Relaxed structures from a DFT study of Ge on Si's site in SiO2 (P3221)

They can include metastable forms and reference structures, such as a clean host or a free molecule. Learned potentials proposed many of the starting structures, and made any amorphous part.

A periodic cell (GeO108Si53, charge -2), relaxed in r2SCAN:
162
Lattice="7.3794 -4.2605 -10.8317 0 8.521 -10.8317 7.3794 4.2605 10.8317" pbc="T T T"
O 8.804 5.468 -17.489
O 5.682 3.58 -16.902
Si 6.207 2.173 -16.283
O 7.617 2.294 -15.613
O 7.697 6.013 -15.095
Si 8.897 1.998 -14.608
Si 6.247 6.243 -14.461
Si 11.144 6.296 -14.417
O 8.102 0.707 -13.824
O 5.697 4.873 -13.808
O 10.692 4.949 -13.683
O 8.86 3.044 -13.308
O 6.284 7.371 -13.297
O 11.229 7.443 -13.275
Si 7.198 0.081 -12.703
Si 9.7 4.222 -12.644
Si 4.76 4.255 -12.649
O 6.207 1.154 -11.987
O 8.712 5.336 -11.988
O 3.799 5.384 -12.022
O 8.088 -0.577 -11.519
O 5.683 3.663 -11.459
O 3.251 7.872 -11.534
O 8.143 7.863 -11.483
O 13.101 7.931 -11.461
O 10.623 3.642 -11.437
Si 8.704 -1.908 -10.864
Si 11.135 2.247 -10.824
Si 6.204 2.27 -10.831
Si 3.725 6.5 -10.844
Si 8.655 6.471 -10.845
O 7.675 2.484 -10.2
O 5.203 6.716 -10.226
O 10.115 6.732 -10.207
O 7.712 -2.416 -9.689
O 2.73 5.978 -9.697
O 7.656 5.996 -9.663
O 12.59 6.025 -9.69
O 5.22 1.808 -9.63
O 10.142 1.762 -9.642
Si 6.27 -2.246 -9.008
Si 3.758 2.033 -8.997
Si 8.671 1.987 -9.028
Si 1.309 6.278 -8.956
Si 6.19 6.257 -9.037
Si 11.135 6.26 -9.046
O 3.019 9.148 -8.858
O 8.157 0.611 -8.371
O 10.606 4.884 -8.389
O 13.1 9.146 -8.391
O 8.163 9.153 -8.393
O 5.661 4.906 -8.336
O 8.722 3.122 -7.873
O 6.279 7.412 -7.914
O 11.201 7.399 -7.903
O 6.294 -1.145 -7.822
O 3.798 3.153 -7.834
O 1.406 7.26 -7.73
Si 7.241 -0.006 -7.183
Si 4.716 4.308 -7.166
Si 9.673 4.254 -7.232
Si 7.208 8.535 -7.244
Si 12.171 8.506 -7.232
Ge 2.748 8.44 -7.108
O 13.583 5.337 -6.652
O 11.184 1.105 -6.615
O 6.298 1.169 -6.592
O 8.743 5.393 -6.572
O 11.227 9.647 -6.577
O 6.294 9.678 -6.582
O 3.793 5.442 -6.502
O 3.239 -0.634 -6.068
O 0.79 3.646 -6.11
O 10.61 3.612 -6.086
O 8.131 7.894 -6.083
O 8.154 -0.582 -5.991
O 5.673 3.656 -6.03
Si 8.71 -2.034 -5.46
Si 11.14 2.227 -5.452
Si 3.772 -2.011 -5.42
Si 1.31 2.286 -5.427
Si 6.22 2.27 -5.414
Si 8.648 6.522 -5.42
Si 3.625 6.247 -5.082
O 2.481 7.354 -4.859
O 5.226 -1.766 -4.779
O 2.787 2.464 -4.809
O 7.68 2.51 -4.764
O 12.601 2.463 -4.82
O 10.087 6.78 -4.754
O 10.134 -1.729 -4.729
O 5.136 6.729 -4.696
O 5.231 1.737 -4.254
O 10.143 1.757 -4.268
O 7.638 6.024 -4.267
O 12.518 5.951 -4.327
O 10.136 10.292 -4.253
O 5.23 10.32 -4.231
O 2.916 5.262 -3.977
Si 3.766 1.98 -3.62
Si 8.688 1.983 -3.614
Si 13.605 2.041 -3.623
Si 11.116 6.244 -3.627
Si 6.196 6.257 -3.584
Si 8.675 10.538 -3.615
O 3.219 0.591 -3.011
O 8.177 0.597 -2.974
O 13.117 0.653 -2.959
O 10.579 4.866 -2.981
O 8.16 9.148 -2.975
O 5.72 4.861 -2.942
O 13.616 3.178 -2.486
O 11.222 7.353 -2.457
O 8.712 11.662 -2.455
O 3.869 3.039 -2.411
O 8.76 3.084 -2.427
O 6.304 7.38 -2.424
Si 2.296 0.014 -1.813
Si 7.227 -0.017 -1.818
Si 12.179 0.039 -1.796
Si 4.746 4.248 -1.809
Si 9.676 4.25 -1.795
Si 7.235 8.536 -1.797
O 1.408 1.184 -1.159
O 6.321 1.154 -1.186
O 11.247 1.189 -1.155
O 8.745 5.404 -1.164
O 6.328 9.696 -1.151
O 3.819 5.378 -1.139
O 5.744 3.673 -0.668
O 10.617 3.665 -0.618
O 8.171 7.903 -0.642
Si 6.239 2.285 -0.028
Si 11.171 2.291 0.022
Si 8.678 6.52 0.006
Si 6.255 10.812 0.022
O 2.792 2.753 0.516
O 7.709 2.501 0.611
O 5.225 6.738 0.635
O 12.616 2.531 0.681
O 10.134 6.757 0.655
O 7.689 11.065 0.686
O 5.22 1.821 1.116
O 10.16 1.768 1.173
O 7.677 5.989 1.157
Si 3.694 2.013 1.664
Si 8.691 2.007 1.791
Si 6.212 6.211 1.797
O 5.671 4.822 2.408
O 8.099 9.083 2.353
O 10.624 4.903 2.47
O 3.813 3.04 2.938
O 8.75 3.131 2.951
O 6.283 7.302 2.979
Si 4.725 4.2 3.567
Si 9.68 4.267 3.617
Si 7.206 8.5 3.559
O 8.732 5.395 4.262
O 5.68 3.643 4.752
Si 6.211 2.274 5.413
O 7.682 2.51 6.038
O 7.692 6.068 6.581

A periodic cell (GeO48Si23, charge -2), relaxed in r2SCAN:
72
Lattice="-4.9196 -8.521 0 -9.8392 0 0 0 0 -10.8317" pbc="T T T"
Si -8.665 -6.312 -10.824
Si -3.684 -6.312 -10.792
Si -6.082 -2.009 -10.803
Si -1.154 -1.944 -10.803
O -7.22 -6.051 -10.184
O -9.547 -1.687 -10.16
O -12.078 -6.051 -10.145
O -4.631 -1.852 -10.122
O -9.665 -6.883 -9.701
O -4.783 -6.78 -9.732
O -2.162 -2.498 -9.675
O -7.142 -2.444 -9.688
Si -11.109 -6.639 -8.972
Si -6.174 -6.426 -8.988
Si -3.606 -2.331 -8.952
Si -8.573 -2.238 -8.96
O -9.133 -3.707 -8.521
O -11.677 -7.982 -8.358
O -6.634 -7.818 -8.297
O -3.993 -3.705 -8.257
O -6.193 -5.191 -7.965
O -10.906 -5.483 -7.851
O -3.506 -1.154 -7.849
O -8.609 -1.311 -7.676
Si -9.987 -4.299 -7.289
O -4.071 -5.996 -7.163
Si -2.611 -0.01 -7.172
Si -4.953 -4.422 -7.094
Ge -12.728 -8.37 -6.839
O -5.928 -3.09 -6.697
O -10.905 -3.156 -6.599
O -8.506 -7.439 -6.499
O -9.009 -4.872 -6.129
O -1.647 -0.648 -6.033
O -6.446 -0.629 -5.907
Si -3.742 -6.032 -5.56
O -4.382 -4.492 -5.468
Si -5.982 -2.076 -5.463
Si -8.557 -6.244 -5.421
Si -10.927 -2.04 -5.431
O -12.064 -5.979 -4.911
O -7.104 -6.033 -4.772
O -9.464 -1.832 -4.788
O -4.539 -1.824 -4.74
O -4.631 -6.854 -4.419
O -6.99 -2.649 -4.276
O -9.596 -6.633 -4.25
O -2.053 -2.535 -4.227
Si -6.019 -6.514 -3.68
Si -11.097 -6.413 -3.7
Si -8.426 -2.321 -3.644
Si -3.526 -2.292 -3.607
O -11.549 -7.767 -2.955
O -6.535 -7.851 -2.929
O -9 -3.654 -2.924
O -3.986 -3.603 -2.807
O -11.055 -5.244 -2.569
O -5.91 -5.368 -2.544
O -8.354 -1.164 -2.509
O -3.462 -1.118 -2.485
Si -12.413 -8.511 -1.819
Si -7.509 -8.482 -1.808
Si -5.034 -4.25 -1.787
Si -10.049 -4.221 -1.833
O -8.517 -7.377 -1.208
O -10.903 -3.019 -1.183
O -13.407 -7.447 -1.12
O -6.016 -3.145 -1.136
O -6.507 -0.624 -0.701
O -9.234 -4.95 -0.649
O -4.166 -4.92 -0.612
O -1.7 -0.559 -0.599

A periodic cell (GeO108Si53, charge -2), relaxed in r2SCAN:
162
Lattice="7.3794 -4.2605 -10.8317 0 8.521 -10.8317 7.3794 4.2605 10.8317" pbc="T T T"
O 5.729 3.629 -16.912
Si 6.286 2.248 -16.297
O 7.743 2.46 -15.654
O 7.689 5.977 -15.252
Si 8.744 1.978 -14.482
Si 6.287 6.264 -14.517
Si 11.06 6.326 -14.546
O 10.547 4.958 -13.861
O 8.188 0.604 -13.842
O 5.772 4.902 -13.807
O 6.393 7.382 -13.356
O 11.161 7.434 -13.362
O 8.763 3.107 -13.318
Si 7.254 0.009 -12.669
Si 9.682 4.272 -12.69
Si 4.848 4.289 -12.634
O 6.316 1.163 -12.045
O 3.898 5.41 -11.978
O 8.735 5.371 -11.979
O 10.663 3.642 -11.567
O 8.192 -0.59 -11.509
O 5.779 3.654 -11.473
O 3.273 7.897 -11.499
O 13.035 7.883 -11.511
O 8.124 7.872 -11.425
Si 8.678 -1.969 -10.815
Si 6.248 2.242 -10.839
Si 3.768 6.527 -10.806
Si 8.667 6.487 -10.812
O 7.687 2.418 -10.151
O 10.136 6.741 -10.195
O 5.225 6.761 -10.146
O 7.601 -2.432 -9.724
O 5.194 1.728 -9.739
O 10.163 1.819 -9.687
O 2.736 6.009 -9.69
O 12.612 6.021 -9.689
O 7.68 5.975 -9.642
Si 6.195 -2.128 -8.993
Si 3.772 1.964 -9.036
Si 8.711 1.966 -8.975
Si 1.287 6.247 -8.993
Si 6.22 6.223 -8.991
Si 11.165 6.275 -9.038
O 5.691 4.831 -8.385
O 10.656 4.904 -8.37
O 3.066 9.091 -8.387
O 8.19 9.072 -8.352
O 8.326 0.605 -8.258
O 13.083 9.25 -8.339
O 6.139 -0.921 -7.939
O 8.766 3.167 -7.886
O 11.246 7.416 -7.902
O 3.857 3.049 -7.849
O 6.331 7.315 -7.807
O 1.283 7.168 -7.711
Si 4.773 4.209 -7.198
Si 9.709 4.276 -7.222
Si 7.238 8.484 -7.181
Si 12.172 8.55 -7.22
O 8.311 -1.652 -7.095
Si 7.373 -0.128 -7.105
Ge 2.03 8.672 -6.866
O 6.362 1.221 -6.757
O 11.233 1.138 -6.599
O 3.819 5.33 -6.568
O 8.794 5.427 -6.557
O 13.688 5.377 -6.619
O 6.327 9.661 -6.577
O 11.182 9.625 -6.535
O 3.218 -0.635 -6.077
O 0.801 3.623 -6.127
O 10.65 3.645 -6.071
O 5.708 3.627 -6.027
O 3.498 7.896 -6.002
O 8.164 7.897 -5.988
Si 8.569 -1.643 -5.49
Si 6.266 2.192 -5.498
Si 1.317 2.251 -5.459
Si 3.751 -2.001 -5.41
O 7.884 -0.131 -5.445
Si 11.155 2.253 -5.434
Si 3.848 6.482 -5.419
Si 8.739 6.523 -5.372
O 10.089 -1.656 -4.883
O 5.202 -1.761 -4.776
O 2.78 2.47 -4.825
O 12.617 2.493 -4.793
O 5.338 6.545 -4.77
O 10.217 6.784 -4.778
O 7.662 2.539 -4.749
O 5.236 1.668 -4.338
O 10.153 1.779 -4.264
O 12.672 6.02 -4.276
O 5.161 10.332 -4.308
O 2.837 5.98 -4.231
O 7.808 5.991 -4.163
O 10.127 10.309 -4.234
Si 3.804 1.964 -3.674
Si 8.686 2.023 -3.627
Si 13.621 2.003 -3.629
Si 6.317 6.175 -3.564
Si 11.227 6.281 -3.616
Si 8.669 10.543 -3.596
O 3.236 0.614 -2.99
O 13.1 0.623 -2.982
O 10.696 4.912 -2.954
O 8.162 9.149 -2.968
O 8.251 0.707 -2.814
O 5.847 4.818 -2.84
O 3.888 3.105 -2.527
O 13.687 3.125 -2.47
O 8.769 3.202 -2.514
O 6.32 7.36 -2.454
O 11.297 7.403 -2.456
O 8.738 11.659 -2.43
Si 2.318 0.017 -1.799
Si 7.244 0.005 -1.785
Si 12.122 0.009 -1.845
Si 4.788 4.214 -1.784
Si 9.703 4.303 -1.831
Si 7.228 8.522 -1.808
O 1.396 1.164 -1.151
O 11.201 1.166 -1.205
O 3.838 5.377 -1.186
O 8.779 5.46 -1.191
O 6.289 9.667 -1.178
O 6.227 1.081 -1.143
O 5.619 3.562 -0.566
O 10.579 3.652 -0.641
O 8.172 7.932 -0.639
Si 11.116 2.264 -0.02
Si 3.77 6.525 -0.045
Si 8.694 6.55 0
Si 6.24 10.794 -0.014
Si 6.13 2.165 0.057
O 12.551 2.511 0.629
O 5.239 6.764 0.586
O 7.688 11.044 0.633
O 7.602 2.41 0.678
O 2.751 2.535 0.656
O 10.142 6.778 0.656
O 10.094 1.726 1.115
O 7.68 6.018 1.14
O 5.138 1.643 1.201
Si 8.656 1.94 1.804
Si 6.212 6.247 1.77
Si 3.662 1.91 1.861
O 8.106 9.037 2.302
O 10.583 4.843 2.401
O 5.682 4.86 2.387
O 3.858 3.079 2.974
O 8.738 3.073 2.955
O 6.258 7.337 2.963
Si 7.231 8.495 3.542
Si 4.767 4.24 3.572
Si 9.671 4.23 3.581
O 8.732 5.372 4.226
O 5.75 3.666 4.725
Si 6.213 2.276 5.394
O 7.655 2.515 6.081
O 7.7 6.035 6.556

A periodic cell (GeO48Si23, charge -1, atomic moments summing to 0.8 μB), relaxed in r2SCAN:
72
Lattice="-4.9196 -8.521 0 -9.8392 0 0 0 0 -10.8317" pbc="T T T"
Si -3.615 -6.25 -10.819
Si -8.511 -6.236 -10.828
Si -6.14 -2.008 -10.796
O -9.535 -1.899 -10.28
O -11.966 -6.029 -10.244
O -7.06 -5.954 -10.18
O -4.67 -1.763 -10.175
O -9.5 -6.743 -9.669
O -2.197 -2.532 -9.723
O -4.613 -6.663 -9.622
O -7.125 -2.562 -9.644
Si -11.004 -6.642 -9.073
Si -6.067 -6.415 -8.976
Si -8.627 -2.434 -9.039
Si -3.629 -2.245 -9.038
O -11.49 -8.093 -8.619
O -9.169 -3.89 -8.545
O -6.582 -7.807 -8.351
O -4.131 -3.602 -8.332
O -3.502 -1.101 -7.915
O -10.997 -5.585 -7.83
O -6.055 -5.267 -7.833
O -8.77 -1.47 -7.779
Si -10.059 -4.391 -7.284
Ge -12.661 -8.512 -7.202
Si -7.491 -8.512 -7.223
Si -5.137 -4.109 -7.166
O -13.689 -6.984 -6.736
O -10.965 -3.215 -6.634
O -6.061 -2.894 -6.639
O -8.442 -7.418 -6.531
O -9.089 -4.92 -6.098
O -1.646 -0.679 -6.094
O -4.289 -4.614 -5.877
O -6.586 -0.421 -5.764
Si -10.976 -2.079 -5.479
Si -8.58 -6.279 -5.402
Si -3.731 -6.08 -5.43
Si -6.085 -1.88 -5.359
O -12.074 -5.97 -4.805
O -9.521 -1.848 -4.827
O -4.586 -1.773 -4.756
O -7.148 -5.996 -4.719
O -9.617 -6.773 -4.27
O -2.136 -2.546 -4.285
O -4.644 -6.662 -4.213
O -7.048 -2.545 -4.215
Si -11.089 -6.527 -3.654
Si -6.107 -6.483 -3.584
Si -8.532 -2.301 -3.635
Si -3.582 -2.288 -3.616
O -11.612 -7.88 -2.952
O -6.583 -7.893 -2.966
O -9.074 -3.68 -2.994
O -4.132 -3.646 -2.943
O -10.982 -5.418 -2.478
O -8.529 -1.163 -2.478
O -3.497 -1.162 -2.452
O -6.053 -5.378 -2.405
Si -10.028 -4.291 -1.844
Si -5.086 -4.246 -1.787
Si -7.614 -0.016 -1.802
Si -2.587 -0.004 -1.803
O -10.988 -3.149 -1.23
O -13.472 -7.409 -1.123
O -8.423 -7.377 -1.146
O -6.028 -3.115 -1.142
O -9.078 -4.893 -0.686
O -6.672 -0.652 -0.655
O -4.129 -4.871 -0.647
O -1.652 -0.633 -0.646
Si -11.014 -2.051 -0.045

A periodic cell (GeO48Si23, charge -1, atomic moments summing to 0.7 μB), relaxed in r2SCAN:
72
Lattice="-4.9196 -8.521 0 -9.8392 0 0 0 0 -10.8317" pbc="T T T"
Si -13.441 -6.257 -10.791
Si -8.546 -6.236 -10.808
Si -6.09 -1.995 -10.791
O -9.493 -2.126 -10.509
O -11.974 -6.049 -10.171
O -7.099 -5.923 -10.159
O -4.621 -1.744 -10.171
O -2.157 -2.533 -9.719
O -9.524 -6.763 -9.646
O -4.642 -6.657 -9.632
O -7.09 -2.473 -9.618
Si -8.639 -2.3 -9.143
Si -11.003 -6.614 -8.988
Si -6.09 -6.414 -8.984
Si -3.593 -2.252 -9.031
O -11.494 -8.02 -8.436
O -6.603 -7.804 -8.361
O -9.063 -3.683 -8.395
O -4.125 -3.611 -8.353
O -8.976 -1.001 -8.28
O -3.462 -1.132 -7.884
O -10.926 -5.467 -7.836
O -6.049 -5.283 -7.826
Si -7.479 -8.507 -7.211
Si -9.995 -4.302 -7.229
Si -5.093 -4.152 -7.17
Ge -7.659 -0.236 -7.158
O -13.509 -7.268 -6.681
O -10.936 -3.16 -6.574
O -5.973 -2.942 -6.564
O -8.432 -7.397 -6.543
O -1.631 -0.634 -6.055
O -9.054 -4.896 -6.049
O -4.193 -4.795 -5.989
O -6.363 -0.354 -5.726
Si -3.643 -6.234 -5.467
Si -8.531 -6.273 -5.396
Si -10.942 -2.023 -5.425
Si -5.991 -1.863 -5.33
O -12.003 -6.035 -4.836
O -9.458 -1.805 -4.83
O -7.081 -6.005 -4.738
O -4.486 -1.82 -4.743
O -9.533 -6.793 -4.244
O -4.598 -6.73 -4.24
O -7.001 -2.481 -4.193
O -2.048 -2.499 -4.197
Si -11.025 -6.57 -3.674
Si -6.051 -6.502 -3.596
Si -8.492 -2.271 -3.616
Si -3.518 -2.29 -3.563
O -11.564 -7.904 -2.956
O -6.57 -7.891 -2.959
O -9.059 -3.641 -2.969
O -4.077 -3.655 -2.917
O -10.948 -5.441 -2.521
O -8.511 -1.134 -2.464
O -5.983 -5.394 -2.42
O -3.495 -1.154 -2.41
Si -10.048 -4.292 -1.863
Si -7.485 -8.518 -1.784
Si -5.04 -4.256 -1.771
Si -7.57 -0.006 -1.794
O -11.113 -3.206 -1.306
O -13.423 -7.403 -1.107
O -8.401 -7.38 -1.115
O -5.99 -3.133 -1.113
O -9.136 -4.907 -0.674
O -1.614 -0.652 -0.654
O -6.615 -0.643 -0.659
O -4.088 -4.872 -0.625
Si -11.031 -2.113 -0.115

A periodic cell (GeO48Si23), relaxed in HSE06:
72
Lattice="-4.9196 -8.521 0 -9.8392 0 0 0 0 -10.8317" pbc="T T T"
Si -3.62 -6.253 -10.823
Si -6.097 -1.996 -10.819
O -11.995 -6.001 -10.201
O -7.069 -5.997 -10.183
O -9.546 -1.799 -10.198
O -4.646 -1.748 -10.17
O -9.527 -6.738 -9.689
O -7.098 -2.511 -9.66
O -2.18 -2.51 -9.697
O -4.611 -6.735 -9.645
Si -10.991 -6.54 -9.06
Si -6.071 -6.487 -9.01
Si -8.569 -2.33 -9.031
Si -3.622 -2.251 -9.033
O -11.494 -7.975 -8.513
O -6.586 -7.87 -8.371
O -9.098 -3.733 -8.442
O -4.133 -3.626 -8.372
O -6.01 -5.363 -7.851
O -3.524 -1.132 -7.88
O -10.942 -5.483 -7.838
O -8.564 -1.275 -7.804
Si -9.998 -4.321 -7.235
Si -5.08 -4.217 -7.208
Ge -7.566 -0.008 -7.219
Si -2.583 -0.008 -7.222
O -13.5 -7.277 -6.627
O -10.918 -3.172 -6.582
O -6.014 -3.051 -6.598
O -8.444 -7.416 -6.547
O -9.041 -4.914 -6.082
O -1.64 -0.658 -6.088
O -4.166 -4.806 -6.012
O -6.557 -0.554 -5.934
Si -8.529 -6.282 -5.408
Si -3.64 -6.207 -5.414
Si -10.969 -2.036 -5.436
Si -6.055 -1.987 -5.383
O -11.998 -6.037 -4.807
O -7.081 -6.024 -4.757
O -9.508 -1.787 -4.806
O -4.587 -1.792 -4.762
O -9.546 -6.765 -4.255
O -2.126 -2.51 -4.256
O -4.607 -6.712 -4.228
O -7.055 -2.517 -4.234
Si -11.005 -6.516 -3.625
Si -6.069 -6.496 -3.594
Si -8.521 -2.26 -3.619
Si -3.577 -2.268 -3.602
O -6.559 -7.886 -2.95
O -9.049 -3.632 -2.971
O -11.524 -7.878 -2.947
O -4.102 -3.634 -2.935
O -10.934 -5.38 -2.482
O -8.473 -1.122 -2.476
O -3.507 -1.131 -2.46
O -6.014 -5.368 -2.445
Si -12.466 -8.512 -1.802
Si -7.501 -8.513 -1.803
Si -9.991 -4.257 -1.824
Si -5.065 -4.243 -1.794
O -8.435 -7.371 -1.163
O -10.933 -3.123 -1.181
O -6.002 -3.103 -1.155
O -13.404 -7.381 -1.144
O -9.053 -4.879 -0.669
O -4.148 -4.876 -0.63
O -6.627 -0.625 -0.64
O -1.661 -0.62 -0.638
Si -8.516 -6.246 -0.01
Si -1.163 -2.015 -0.013

A periodic cell (GeO48Si23, charge -1, net moment 1 μB), relaxed in HSE06:
72
Lattice="-4.9196 -8.521 0 -9.8392 0 0 0 0 -10.8317" pbc="T T T"
Si -13.413 -6.26 -10.825
Si -6.11 -1.957 -10.767
O -11.931 -6.036 -10.243
O -6.984 -6.022 -10.235
O -9.535 -1.791 -10.192
O -4.627 -1.731 -10.186
O -9.428 -6.697 -9.713
O -2.178 -2.518 -9.717
O -4.554 -6.717 -9.624
O -7.1 -2.484 -9.618
Si -10.923 -6.649 -9.109
Si -6.028 -6.49 -9.018
Si -8.568 -2.271 -8.975
Si -3.616 -2.241 -9.043
O -11.283 -8.147 -8.696
O -6.546 -7.872 -8.377
O -9.105 -3.707 -8.444
O -4.126 -3.613 -8.378
O -10.887 -5.559 -7.891
O -6.008 -5.352 -7.878
O -3.504 -1.109 -7.912
O -8.576 -1.228 -7.777
Ge -12.561 -8.296 -7.276
Si -10.002 -4.363 -7.275
Si -5.063 -4.225 -7.21
Si -2.553 -0.011 -7.232
O -10.961 -3.247 -6.607
O -5.997 -3.072 -6.595
O -8.375 -7.398 -6.545
O -13.868 -7.548 -6.15
O -9.037 -4.918 -6.101
O -4.135 -4.861 -6.058
O -1.68 -0.728 -6.093
O -6.568 -0.519 -6.022
Si -11.018 -2.113 -5.459
Si -6.09 -1.918 -5.457
Si -8.517 -6.272 -5.41
Si -3.723 -6.239 -5.302
O -12.021 -6.048 -4.819
O -9.58 -1.862 -4.798
O -4.622 -1.758 -4.784
O -7.093 -5.99 -4.708
O -9.553 -6.774 -4.282
O -2.198 -2.594 -4.294
O -7.071 -2.474 -4.285
O -4.586 -6.392 -3.943
Si -11.014 -6.517 -3.655
Si -8.526 -2.252 -3.655
Si -3.635 -2.278 -3.633
Si -6.115 -6.4 -3.491
O -9.002 -3.632 -2.977
O -11.522 -7.865 -2.944
O -6.532 -7.856 -2.943
O -4.211 -3.603 -2.922
O -10.899 -5.376 -2.513
O -8.491 -1.104 -2.515
O -3.48 -1.131 -2.504
O -6.187 -5.306 -2.307
Si -12.476 -8.513 -1.82
Si -9.949 -4.264 -1.844
Si -2.56 -0.006 -1.826
Si -5.119 -4.232 -1.744
O -8.411 -7.383 -1.188
O -10.894 -3.141 -1.181
O -13.417 -7.398 -1.14
O -6.017 -3.093 -1.073
O -8.99 -4.882 -0.709
O -4.128 -4.896 -0.653
O -6.633 -0.628 -0.668
O -1.647 -0.647 -0.666
Si -8.444 -6.24 -0.048
Si -10.977 -2.03 -0.015

A periodic cell (GeO48Si23, charge -2), relaxed in HSE06:
72
Lattice="-4.9196 -8.521 0 -9.8392 0 0 0 0 -10.8317" pbc="T T T"
Si -8.665 -6.32 -10.821
Si -3.688 -6.325 -10.784
Si -6.088 -2.022 -10.805
Si -1.158 -1.953 -10.805
O -7.234 -6.048 -10.16
O -12.093 -6.051 -10.129
O -4.648 -1.853 -10.113
O -9.565 -1.69 -10.143
O -9.68 -6.876 -9.71
O -4.799 -6.775 -9.732
O -2.176 -2.494 -9.687
O -7.16 -2.446 -9.702
Si -11.115 -6.634 -8.968
Si -6.175 -6.404 -8.974
Si -3.611 -2.317 -8.955
Si -8.576 -2.23 -8.957
O -9.128 -3.696 -8.514
O -11.666 -7.969 -8.34
O -6.625 -7.795 -8.281
O -3.984 -3.681 -8.243
O -6.192 -5.166 -7.969
O -10.901 -5.471 -7.86
O -3.498 -1.133 -7.866
O -8.582 -1.294 -7.687
Si -9.976 -4.3 -7.291
Si -2.601 -0.006 -7.174
O -4.055 -5.983 -7.141
Si -4.944 -4.423 -7.1
Ge -12.714 -8.364 -6.84
O -5.926 -3.102 -6.705
O -10.895 -3.167 -6.593
O -8.498 -7.454 -6.481
O -9.004 -4.89 -6.141
O -1.64 -0.663 -6.049
O -6.447 -0.646 -5.932
Si -3.745 -6.032 -5.547
O -4.382 -4.5 -5.48
Si -5.99 -2.087 -5.476
Si -8.565 -6.253 -5.417
Si -10.932 -2.049 -5.435
O -12.074 -5.987 -4.895
O -7.123 -6.039 -4.752
O -9.477 -1.834 -4.782
O -4.561 -1.829 -4.737
O -4.647 -6.863 -4.432
O -9.612 -6.639 -4.26
O -7.01 -2.644 -4.297
O -2.072 -2.532 -4.246
Si -6.019 -6.508 -3.679
Si -11.102 -6.411 -3.694
Si -8.431 -2.311 -3.646
Si -3.537 -2.288 -3.616
O -11.544 -7.761 -2.94
O -6.526 -7.841 -2.921
O -8.994 -3.639 -2.915
O -3.982 -3.591 -2.8
O -5.9 -5.358 -2.554
O -11.042 -5.236 -2.575
O -8.35 -1.15 -2.521
O -3.453 -1.105 -2.51
Si -12.406 -8.513 -1.813
Si -7.5 -8.484 -1.812
Si -5.023 -4.255 -1.787
Si -10.036 -4.223 -1.833
O -8.503 -7.39 -1.193
O -10.894 -3.034 -1.173
O -13.399 -7.465 -1.1
O -6.007 -3.163 -1.125
O -9.221 -4.963 -0.659
O -6.501 -0.64 -0.709
O -4.158 -4.942 -0.624
O -1.691 -0.573 -0.613

A periodic cell (GeO48Si23, charge +1, net moment 1 μB), relaxed in HSE06:
72
Lattice="-4.9196 -8.521 0 -9.8392 0 0 0 0 -10.8317" pbc="T T T"
Si -6.081 -1.999 -10.826
O -7.065 -5.981 -10.184
O -9.54 -1.819 -10.234
O -4.638 -1.74 -10.169
O -12.046 -6.118 -10.142
O -9.508 -6.727 -9.694
O -7.081 -2.503 -9.653
O -2.171 -2.517 -9.694
O -4.638 -6.776 -9.639
Si -10.927 -6.441 -9.062
Si -8.566 -2.338 -9.072
Si -6.091 -6.492 -8.999
Si -3.614 -2.254 -9.033
O -11.471 -7.957 -8.485
O -6.612 -7.87 -8.365
O -9.083 -3.718 -8.425
O -4.124 -3.635 -8.38
O -8.604 -1.23 -7.871
O -3.543 -1.133 -7.875
O -10.919 -5.459 -7.813
O -6.006 -5.369 -7.845
Si -9.968 -4.281 -7.198
Si -5.075 -4.217 -7.217
Si -2.607 -0.005 -7.213
Ge -7.675 -0.042 -7.114
O -8.476 -7.407 -6.551
O -13.514 -7.233 -6.631
O -10.912 -3.147 -6.575
O -6.016 -3.047 -6.618
O -9.029 -4.899 -6.057
O -1.659 -0.642 -6.076
O -4.166 -4.784 -6.004
O -6.499 -0.542 -5.988
Si -8.526 -6.282 -5.396
Si -3.643 -6.171 -5.384
Si -10.977 -2.014 -5.421
Si -6.026 -2.002 -5.395
O -11.993 -6.034 -4.804
O -7.075 -6.031 -4.755
O -9.496 -1.759 -4.827
O -4.57 -1.797 -4.767
O -7.059 -2.479 -4.262
O -9.546 -6.765 -4.247
O -4.605 -6.714 -4.219
O -2.111 -2.507 -4.237
Si -11.003 -6.52 -3.616
Si -6.072 -6.504 -3.586
Si -8.526 -2.256 -3.629
Si -3.569 -2.273 -3.591
O -11.53 -7.889 -2.954
O -6.562 -7.897 -2.954
O -9.053 -3.635 -2.994
O -4.097 -3.647 -2.939
O -10.935 -5.391 -2.468
O -8.472 -1.139 -2.47
O -6.008 -5.381 -2.431
O -3.52 -1.138 -2.449
Si -7.505 -8.519 -1.806
Si -5.056 -4.253 -1.793
Si -9.995 -4.249 -1.839
Si -7.544 -0.007 -1.807
O -13.412 -7.4 -1.153
O -8.438 -7.368 -1.171
O -10.95 -3.126 -1.196
O -5.99 -3.107 -1.157
O -9.065 -4.868 -0.666
O -4.136 -4.888 -0.619
O -6.629 -0.621 -0.625
O -1.667 -0.617 -0.636
Si -3.683 -6.292 -0.001
Si -8.492 -6.231 -0.04
Si -1.172 -2.018 -0.028
